Relaxed structures: Ba2LuSbO6

In Ba2LuSbO6, every Sb atom was replaced by P, As or Bi. Each began in the structure of Ba2LuSbO6, and the atoms and the lattice relaxed within its symmetry.

Ba2LuSbO6 (Fm-3m), relaxed in LDA (GPAW):
{"group": "Fm-3m", "cell": {"a": 8.255}, "sites": [["Ba", "8c", 0.25, 0.25, 0.25], ["Lu", "4a", 0, 0, 0], ["O", "24e", 0, 0, 0.2612], ["Sb", "4b", 0, 0, 0.5]]}

Ba2LuSbO6 (Fm-3m), relaxed in vdW-DF2 (VASP):
{"group": "Fm-3m", "cell": {"a": 8.579}, "sites": [["Ba", "8c", 0.25, 0.25, 0.25], ["Lu", "4a", 0, 0, 0], ["O", "24e", 0, 0, 0.2609], ["Sb", "4b", 0, 0, 0.5]]}

Ba2LuPO6 (Fm-3m), relaxed in LDA (GPAW):
{"group": "Fm-3m", "cell": {"a": 7.874}, "sites": [["Ba", "8c", 0.25, 0.25, 0.25], ["Lu", "4a", 0, 0, 0], ["O", "24e", 0, 0, 0.2782], ["P", "4b", 0, 0, 0.5]]}

Ba2LuPO6 (Fm-3m), relaxed in vdW-DF2 (VASP):
{"group": "Fm-3m", "cell": {"a": 8.166}, "sites": [["Ba", "8c", 0.25, 0.25, 0.25], ["Lu", "4a", 0, 0, 0], ["O", "24e", 0, 0, 0.2785], ["P", "4b", 0, 0, 0.5]]}

Ba2LuAsO6 (Fm-3m), relaxed in LDA (GPAW):
{"group": "Fm-3m", "cell": {"a": 8.05}, "sites": [["As", "4b", 0, 0, 0.5], ["Ba", "8c", 0.25, 0.25, 0.25], ["Lu", "4a", 0, 0, 0], ["O", "24e", 0, 0, 0.269]]}

Ba2LuAsO6 (Fm-3m), relaxed in vdW-DF2 (VASP):
{"group": "Fm-3m", "cell": {"a": 8.369}, "sites": [["As", "4b", 0, 0, 0.5], ["Ba", "8c", 0.25, 0.25, 0.25], ["Lu", "4a", 0, 0, 0], ["O", "24e", 0, 0, 0.2685]]}

Ba2LuBiO6 (Fm-3m), relaxed in LDA (GPAW):
{"group": "Fm-3m", "cell": {"a": 8.417}, "sites": [["Ba", "8c", 0.25, 0.25, 0.25], ["Bi", "4b", 0, 0, 0.5], ["Lu", "4a", 0, 0, 0], ["O", "24e", 0, 0, 0.2543]]}

Ba2LuBiO6 (Fm-3m), relaxed in vdW-DF2 (VASP):
{"group": "Fm-3m", "cell": {"a": 8.774}, "sites": [["Ba", "8c", 0.25, 0.25, 0.25], ["Bi", "4b", 0, 0, 0.5], ["Lu", "4a", 0, 0, 0], ["O", "24e", 0, 0, 0.253]]}

Ba2LuPO6 (Fm-3m), held on the lattice of Ba2LuSbO6, relaxed in LDA (GPAW):
{"group": "Fm-3m", "cell": {"a": 8.255}, "sites": [["Ba", "8c", 0.25, 0.25, 0.25], ["Lu", "4a", 0, 0, 0], ["O", "24e", 0, 0, 0.2806], ["P", "4b", 0, 0, 0.5]]}

Ba2LuPO6 (Fm-3m), held on the lattice of Ba2LuSbO6, relaxed in vdW-DF2 (VASP):
{"group": "Fm-3m", "cell": {"a": 8.58}, "sites": [["Ba", "8c", 0.25, 0.25, 0.25], ["Lu", "4a", 0, 0, 0], ["O", "24e", 0, 0, 0.2796], ["P", "4b", 0, 0, 0.5]]}
